Relaxed structures: NbSeO5

One point defect at a time was put into NbSeO5: O vacancy (site 5 of 10); O vacancy (site 10 of 10); Ar interstitial. The perfect cell has 28 atoms. Its lattice was held, and the atoms relaxed.

NbSeO5 (P1), relaxed in PBEsol:
28
Lattice="2.7333 -1.9309 -6.6883 4.9771 -5.6589 -0.0265 -5.5691 -5.6674 -0.0274" pbc="T T T"
O -1.307 -8.835 -6.582
O 3.966 -8.83 -6.582
O 1.174 -8.614 -5.596
O 1.47 -2.951 -5.569
Se -0.252 -9.533 -5.387
Se 0.044 -3.87 -5.361
O -2.338 -6.783 -5.133
O 2.935 -6.779 -5.133
O 0.08 -6.12 -4.004
O 5.353 -6.116 -4.004
O -0.827 -8.813 -3.945
O 4.446 -8.808 -3.945
Nb -1.306 -6.927 -3.397
Nb 3.967 -6.922 -3.397
O -2.609 -5.277 -3.041
O 2.664 -5.273 -3.04
O 2.161 -8.306 -2.463
O 2.457 -2.642 -2.437
Se 2.114 -9.815 -1.875
Se 2.41 -4.152 -1.848
O -0.89 -6.738 -1.538
O 4.384 -6.734 -1.538
O 0.599 -10.071 -1.233
O 0.895 -4.407 -1.206
O -1.767 -4.297 -0.565
O 3.506 -4.293 -0.564
Nb -0.297 -5.669 -0.032
Nb -0.001 -0.006 -0.005

A neutral O vacancy (site 5 of 10) in NbSeO5 (P1), 28-atom cell, relaxed in PBEsol:
27
Lattice="2.7333 -1.9309 -6.6883 4.9771 -5.6589 -0.0265 -5.5691 -5.6674 -0.0274" pbc="T T T"
O 1.063 -8.987 -6.353
O 3.986 -9.002 -6.377
O -1.411 -9.255 -6.318
O 1.579 -3.162 -5.589
O -1.946 -6.701 -5.441
Se -0.135 -9.661 -5.223
O 2.422 -7.167 -4.978
Se 0.068 -3.729 -5.045
O -0.25 -8.403 -4.064
O 4.125 -5.237 -3.985
O 4.703 -8.233 -3.885
Nb -1.526 -6.915 -3.605
Nb 3.381 -6.733 -3.428
O -2.197 -4.926 -3.319
O -2.907 -7.692 -2.965
O 2.099 -8.28 -2.251
O 2.08 -5.704 -2.322
O -0.46 -6.412 -1.968
Se -2.735 -4.205 -1.893
O 4.503 -6.779 -1.678
O 0.788 -10.558 -1.553
Se 2.35 -4.225 -1.482
O -1.693 -4.386 -0.598
O 3.655 -4.551 -0.379
O 1.036 -4.358 -0.41
Nb -0.265 -5.906 -0.179
Nb 0.092 -0.3 -0.13

A neutral O vacancy (site 10 of 10) in NbSeO5 (P1), 28-atom cell, relaxed in PBEsol:
27
Lattice="2.7333 -1.9309 -6.6883 4.9771 -5.6589 -0.0265 -5.5691 -5.6674 -0.0274" pbc="T T T"
Nb 2.033 -13.101 -6.733
O -1.288 -8.571 -6.611
Nb 2.422 -7.539 -6.64
O 3.991 -8.73 -6.418
O 1.572 -3.147 -5.696
O 1.145 -8.581 -5.497
Se -0.346 -9.419 -5.435
Se 0.099 -3.95 -5.38
O -2.449 -6.731 -5.033
O 2.887 -6.736 -4.849
O 5.467 -6.192 -4.16
O -0.972 -8.785 -3.94
O -0.036 -6.142 -3.9
O -0.283 -3.27 -3.836
Nb 4.149 -7.058 -3.48
Nb -1.458 -6.929 -3.335
O -2.719 -5.283 -2.837
O 2.349 -8.28 -2.354
O 2.481 -2.555 -2.205
Se 2.371 -4.152 -1.769
Se 2.095 -9.754 -1.726
O 4.287 -6.317 -1.699
O -0.843 -6.584 -1.429
O 0.552 -9.803 -1.106
O 0.866 -4.262 -0.898
O -1.832 -4.278 -0.377
O 3.451 -4.18 -0.351

A neutral Ar interstitial in NbSeO5 (P1), 28-atom cell, relaxed in PBEsol:
29
Lattice="2.7333 -1.9309 -6.6883 4.9771 -5.6589 -0.0265 -5.5691 -5.6674 -0.0274" pbc="T T T"
O -1.073 -8.432 -6.679
Nb 2.437 -7.767 -6.694
O 3.716 -9.227 -6.549
O 5.923 -8.022 -6.057
Se -0.301 -9.445 -5.499
Se 5.076 -9.392 -5.489
O 1.245 -8.775 -5.524
Ar 2.683 -4.606 -5.53
O 3.021 -7.102 -5.078
O -2.496 -6.901 -5.095
O -0.036 -6.029 -4.126
O -0.81 -8.771 -3.993
O 5.266 -5.956 -4.009
O -0.383 -3.161 -3.919
Nb -1.331 -6.923 -3.441
Nb 4.07 -6.986 -3.331
O -2.668 -5.316 -3.005
O 2.593 -5.546 -2.878
O 2.259 -2.82 -2.685
O 2.353 -8.331 -2.386
Se 2.395 -4.226 -1.895
Se -2.818 -4.183 -1.81
O -0.903 -6.813 -1.59
O 4.615 -6.828 -1.49
O 0.592 -9.903 -1.261
O 1.014 -4.531 -1.015
O -1.862 -9.723 -0.878
O -1.755 -4.435 -0.519
Nb -0.589 -11.185 -0.151
